Crystal record: Ti3Se5Te (P3m1)

Ti3Se5Te was derived from Hf3Se5Te (P3m1; itself made from HfSe2 by substitution) by replacing Hf by Ti.

We optimised the atoms and lattice with plane-wave r2SCAN+D3(BJ) in VASP, keeping the symmetry. For comparison we relaxed it with PBE+D3(BJ) (GPAW).

Computing times, on virtual CPUs of a shared server
Method | k-points | One run
r2SCAN+D3(BJ) (VASP) | 10×10×2 | not given
PBE+D3(BJ) (GPAW) | 10×10×2 | 94 s on 4 CPUs
r2SCAN+rVV10 (VASP) | 10×10×2 | not given
One run is the wall time to compute the 9-atom cell from scratch, at fixed geometry with those k-points, plus any analysis of its bands, orbitals and charges, which differs between methods.

The density of states is a broadened average over interpolated bands, and can be 20% or more from the value at the Fermi level itself.

Trigonal, P3m1 (No. 156), with a = 3.567 Å, c = 18.512 Å
Se 1a (0, 0, 0.7471), 1c (2/3, 1/3, 0.9082), 1a (0, 0, 0.4226), 1c (2/3, 1/3, 0.5840), 1c (2/3, 1/3, 0.2594)
Te 1a (0, 0, 0.0862)
Ti 1b (1/3, 2/3, 0.9860), 1b (1/3, 2/3, 0.6654), 1b (1/3, 2/3, 0.3411)

Method | Formation energy (eV/atom) | Volume per atom (Å³) | Density of states at E_F (states/eV per atom)
r2SCAN+D3(BJ) | −1.227 | 22.67 | 0.25
PBE+D3(BJ) | −1.055 | 21.23 | 0.37

It has no band gap in r2SCAN+D3(BJ), and the states at the Fermi level are mainly Ti d.